Nb2TiTaO8 (Pmmm)

This crystal was derived from Nb2TiVO8 (Pmmm; itself made from VO2 by substitution) by replacing V by Ta.

We optimised the atoms and lattice with plane-wave PBEsol in VASP, keeping the symmetry. For comparison we relaxed it with the machine-learned potential PET-OMat-S.

Computing times, on virtual CPUs of a shared server
Method | k-points | One run
PBEsol (VASP) | 11×5×5 | 2.5 min on 4 CPUs
LAK (VASP) | 11×5×5 | 8.8 min on 4 CPUs
PET-OMat-S | n/a | under 1 s on 1 CPU
One run is the wall time to compute the 12-atom cell from scratch, at fixed geometry with those k-points, plus any analysis of its bands, orbitals and charges, which differs between methods.

A machine-learned potential finds that this structure, once disturbed, distorts and gains at least 7 meV per atom. The density of states is a broadened average over interpolated bands, and can be 20% or more from the value at the Fermi level itself.

The crystal is orthorhombic (Pmmm). Its primitive cell in extended XYZ format, in Å:
12
Lattice="2.9334 0 0 0 0 -6.8649 0 6.8 0" pbc="T T T"
O 0 4.827 0
O 0 1.973 0
O 1.467 3.4 -1.992
O 1.467 3.4 -4.873
O 0 1.349 -3.432
O 0 5.451 -3.432
O 1.467 0 -5.472
O 1.467 0 -1.393
Ti 1.467 0 -3.432
Ta 0 0 0
Nb 1.467 3.4 0
Nb 0 3.4 -3.432

Property | Method and value
Formation energy (eV/atom) | PBEsol gives −2.790
Volume per atom (Å³) | PBEsol gives 11.41, PET-OMat-S gives 11.94
Bulk modulus (GPa) | PET-OMat-S gives 210
Density of states within 0.4 eV of E_F (states/eV per atom) | PBEsol gives 0.49

It has no band gap in PBEsol, and the states at the Fermi level are mainly Nb d and Ti d.

At 0 K, PET-OMat-S finds it unstable, with imaginary vibration in a supercell of 24 atoms (down to 221i cm⁻¹).